Computed properties of Ag3InSb2 (I4/mmm)

Ag3InSb2 was built from Au3InSb2 (I4/mmm) by replacing Au by Ag.

Method
We optimised the atoms and lattice with plane-wave r2SCAN in our DFT code, keeping the symmetry. For comparison we relaxed it with PBEsol (our DFT code), the machine-learned potential PET-OMat-S and TM (VASP).

Computing times, on virtual CPUs of a shared AMD EPYC server
Method | k-points | One run
r2SCAN (our DFT code) | 9×9×9 | 61 s on 1 CPU
r2SCAN (VASP) | 9×9×9 | not given
PBEsol (our DFT code) | 9×9×9 | 28 s on 1 CPU
r2SCAN+rVV10 (VASP) | 9×9×9 | not given
TM (VASP) | 9×9×9 | not given
HSE06 (our DFT code) | 7×7×7 | 40 s on 8 CPUs
PET-OMat-S | n/a | under 1 s on 1 CPU
One run is the wall time to compute the 6-atom cell from scratch, at fixed geometry with those k-points, plus any analysis of its bands, orbitals and charges, which differs between methods.

A machine-learned potential finds that this structure, once disturbed, distorts and gains at least 56 meV per atom. TM is Tao and Mo's meta-GGA, which comes from an expansion of the density matrix. The density of states is a broadened average over interpolated bands, and can be 20% or more from the value at the Fermi level itself.

Structure
The crystal is tetragonal (I4/mmm). Its primitive cell in extended XYZ format, in Å:
6
Lattice="0 0 3.9664 -3.9664 0 0 1.9832 -9.1213 1.9832" pbc="T T T"
In -1.983 0 1.983
Sb -1.983 -6.372 1.983
Sb 0 -2.749 3.966
Ag 0 0 0
Ag -1.983 -3.416 1.983
Ag 0 -5.705 3.966

Stability
At 0 K, r2SCAN finds it unstable, with imaginary vibration at the zone centre (down to 34i cm⁻¹). In r2SCAN it is unstable against its elements.

Properties
Method | Formation energy (eV/atom) | Volume per atom (Å³) | Density of states at E_F (states/eV per atom) | Highest phonon at Γ (cm⁻¹)
r2SCAN | 0.143 | 23.92 | 0.35 | 168
PBEsol | 0.136 | 22.98 | 0.37 | 176
PET-OMat-S | 0.121 | 24.48 | n/a | 159
TM | 0.175 | 22.86 | 0.38 | n/a

It has no band gap in r2SCAN. It has none in HSE06 either. With 12×12×12 k-points in place of 9×9×9, r2SCAN gives a density of states at E_F of 0.38 states/eV per atom.